Crystal record: BaSrAu4O8 (I-4)

BaSrAu4O8 was built from BaAu2O4 (I41/a) by replacing 50% of the Ba by Sr in an ordered pattern.

We optimised the atoms and lattice with plane-wave PBE in VASP, keeping the symmetry. We then ran the hybrid B3LYP (VASP) on the result. For comparison we relaxed it with the machine-learned potential MACE-MPA-0.

Computing times, on virtual CPUs of a shared server
Method | k-points | One run
PBE (VASP) | 6×6×6 | 4.1 min on 2 CPUs
B3LYP (VASP) | 3×3×3 | 12 min on 16 CPUs
MACE-MPA-0 | n/a | under 1 s on 1 CPU
One run is the wall time to compute the 14-atom cell from scratch, at fixed geometry with those k-points, plus any analysis of its bands, orbitals and charges, which differs between methods.

In PBE, the conduction edge lies off the points of symmetry and was only roughly located, which at times puts the electron mass 10% or more off.

The crystal is tetragonal (I-4). Its primitive cell in POSCAR format:
BaSrAu4O8
1.0
-3.2175 3.2175 5.1593
3.2175 -3.2175 5.1593
3.2175 3.2175 -5.1593
O Sr Ba Au
8 1 1 4
Direct
0.3686 0.9746 0.933
0.1774 0.593 0.8666
0.7264 0.3107 0.1334
0.0416 0.4356 0.067
0.407 0.2736 0.5843
0.5644 0.6314 0.606
0.6893 0.8226 0.4157
0.0254 0.9584 0.394
0.75 0.25 0.5
0 0 0
0.8731 0.6308 0.2534
0.3692 0.6226 0.2423
0.3774 0.6198 0.7466
0.3802 0.1269 0.7577

At 0 K, MACE-MPA-0 finds no imaginary vibration at the zone centre. Its PBE energy of mixing from BaAu2O4 and SrAu2O4 in the I41/a structure is +5 meV/atom.

Property | Method and value
Band gap (eV) | PBE gives 1.44, B3LYP gives 3.30
Formation energy (eV/atom) | PBE gives −1.106, MACE-MPA-0 gives −1.200
Volume per atom (Å³) | PBE gives 15.26, MACE-MPA-0 gives 15.36
Bulk modulus (GPa) | MACE-MPA-0 gives 83
Harmonic-mean electron mass (m_e) | PBE gives 2.479

In PBE the gap is indirect; the valence edge is mainly O p and Au d; the conduction edge is mainly Au d and O p. In GPAW, PBE gives a formation energy of −0.999 eV/atom.